Relaxed structures: HfTiRu2

Biaxial strain was applied to HfTiRu2 in the (001) plane. Positive strain is tensile. The atoms and the rest of the lattice relaxed, so that the only stress is the imposed one.

HfTiRu2 (Fm-3m), relaxed in r2SCAN (our DFT code):
{"group": "Fm-3m", "cell": {"a": 6.306}, "sites": [["Hf", "4a", 0, 0, 0], ["Ru", "8c", 0.25, 0.25, 0.25], ["Ti", "4b", 0, 0, 0.5]]}

HfTiRu2 (Fm-3m), relaxed in PBEsol (our DFT code):
{"group": "Fm-3m", "cell": {"a": 6.265}, "sites": [["Hf", "4a", 0, 0, 0], ["Ru", "8c", 0.25, 0.25, 0.25], ["Ti", "4b", 0, 0, 0.5]]}

HfTiRu2 (Fm-3m), relaxed in mBEEF (VASP):
{"group": "Fm-3m", "cell": {"a": 6.264}, "sites": [["Hf", "4a", 0, 0, 0], ["Ru", "8c", 0.25, 0.25, 0.25], ["Ti", "4b", 0, 0, 0.5]]}

HfTiRu2 (Fm-3m), relaxed in HSE06 (our DFT code):
{"group": "Fm-3m", "cell": {"a": 6.293}, "sites": [["Hf", "4a", 0, 0, 0], ["Ru", "8c", 0.25, 0.25, 0.25], ["Ti", "4b", 0, 0, 0.5]]}

HfTiRu2 (Fm-3m), -1.2% biaxial strain in the (001) plane, relaxed in r2SCAN (our DFT code):
{"group": "I4/mmm", "cell": {"a": 4.406, "c": 6.349}, "sites": [["Hf", "2a", 0, 0, 0], ["Ru", "4d", 0, 0.5, 0.25], ["Ti", "2b", 0, 0, 0.5]]}

HfTiRu2 (Fm-3m), -1.2% biaxial strain in the (001) plane, relaxed in PBEsol (our DFT code):
{"group": "I4/mmm", "cell": {"a": 4.377, "c": 6.313}, "sites": [["Hf", "2a", 0, 0, 0], ["Ru", "4d", 0, 0.5, 0.25], ["Ti", "2b", 0, 0, 0.5]]}

HfTiRu2 (Fm-3m), -1.2% biaxial strain in the (001) plane, relaxed in mBEEF (VASP):
{"group": "I4/mmm", "cell": {"a": 4.376, "c": 6.31}, "sites": [["Hf", "2a", 0, 0, 0], ["Ru", "4d", 0, 0.5, 0.25], ["Ti", "2b", 0, 0, 0.5]]}

HfTiRu2 (Fm-3m), -1.2% biaxial strain in the (001) plane, relaxed in HSE06 (our DFT code):
{"group": "I4/mmm", "cell": {"a": 4.396, "c": 6.333}, "sites": [["Hf", "2a", 0, 0, 0], ["Ru", "4d", 0, 0.5, 0.25], ["Ti", "2b", 0, 0, 0.5]]}

HfTiRu2 (Fm-3m), +1.2% biaxial strain in the (001) plane, relaxed in r2SCAN (our DFT code):
{"group": "I4/mmm", "cell": {"a": 4.513, "c": 6.268}, "sites": [["Hf", "2a", 0, 0, 0], ["Ru", "4d", 0, 0.5, 0.25], ["Ti", "2b", 0, 0, 0.5]]}

HfTiRu2 (Fm-3m), +1.2% biaxial strain in the (001) plane, relaxed in PBEsol (our DFT code):
{"group": "I4/mmm", "cell": {"a": 4.483, "c": 6.222}, "sites": [["Hf", "2a", 0, 0, 0], ["Ru", "4d", 0, 0.5, 0.25], ["Ti", "2b", 0, 0, 0.5]]}

HfTiRu2 (Fm-3m), +1.2% biaxial strain in the (001) plane, relaxed in mBEEF (VASP):
{"group": "I4/mmm", "cell": {"a": 4.482, "c": 6.223}, "sites": [["Hf", "2a", 0, 0, 0], ["Ru", "4d", 0, 0.5, 0.25], ["Ti", "2b", 0, 0, 0.5]]}

HfTiRu2 (Fm-3m), +1.2% biaxial strain in the (001) plane, relaxed in HSE06 (our DFT code):
{"group": "I4/mmm", "cell": {"a": 4.503, "c": 6.257}, "sites": [["Hf", "2a", 0, 0, 0], ["Ru", "4d", 0, 0.5, 0.25], ["Ti", "2b", 0, 0, 0.5]]}

HfTiRu2 (Fm-3m), +2.4% biaxial strain in the (001) plane, relaxed in r2SCAN (our DFT code):
{"group": "I4/mmm", "cell": {"a": 4.566, "c": 6.233}, "sites": [["Hf", "2a", 0, 0, 0], ["Ru", "4d", 0, 0.5, 0.25], ["Ti", "2b", 0, 0, 0.5]]}

HfTiRu2 (Fm-3m), +2.4% biaxial strain in the (001) plane, relaxed in PBEsol (our DFT code):
{"group": "I4/mmm", "cell": {"a": 4.536, "c": 6.183}, "sites": [["Hf", "2a", 0, 0, 0], ["Ru", "4d", 0, 0.5, 0.25], ["Ti", "2b", 0, 0, 0.5]]}

HfTiRu2 (Fm-3m), +2.4% biaxial strain in the (001) plane, relaxed in mBEEF (VASP):
{"group": "I4/mmm", "cell": {"a": 4.535, "c": 6.187}, "sites": [["Hf", "2a", 0, 0, 0], ["Ru", "4d", 0, 0.5, 0.25], ["Ti", "2b", 0, 0, 0.5]]}

HfTiRu2 (Fm-3m), +2.4% biaxial strain in the (001) plane, relaxed in HSE06 (our DFT code):
{"group": "I4/mmm", "cell": {"a": 4.557, "c": 6.224}, "sites": [["Hf", "2a", 0, 0, 0], ["Ru", "4d", 0, 0.5, 0.25], ["Ti", "2b", 0, 0, 0.5]]}

HfTiRu2 (Fm-3m), +2.4% biaxial strain in the (001) plane, other dimensions held, relaxed in r2SCAN (our DFT code):
{"group": "I4/mmm", "cell": {"a": 4.566, "c": 6.306}, "sites": [["Hf", "2a", 0, 0, 0], ["Ru", "4d", 0, 0.5, 0.25], ["Ti", "2b", 0, 0, 0.5]]}

HfTiRu2 (Fm-3m), +2.4% biaxial strain in the (001) plane, other dimensions held, relaxed in PBEsol (our DFT code):
{"group": "I4/mmm", "cell": {"a": 4.536, "c": 6.265}, "sites": [["Hf", "2a", 0, 0, 0], ["Ru", "4d", 0, 0.5, 0.25], ["Ti", "2b", 0, 0, 0.5]]}

HfTiRu2 (Fm-3m), +2.4% biaxial strain in the (001) plane, other dimensions held, relaxed in mBEEF (VASP):
{"group": "I4/mmm", "cell": {"a": 4.535, "c": 6.264}, "sites": [["Hf", "2a", 0, 0, 0], ["Ru", "4d", 0, 0.5, 0.25], ["Ti", "2b", 0, 0, 0.5]]}

HfTiRu2 (Fm-3m), +2.4% biaxial strain in the (001) plane, other dimensions held, relaxed in HSE06 (our DFT code):
{"group": "I4/mmm", "cell": {"a": 4.557, "c": 6.293}, "sites": [["Hf", "2a", 0, 0, 0], ["Ru", "4d", 0, 0.5, 0.25], ["Ti", "2b", 0, 0, 0.5]]}
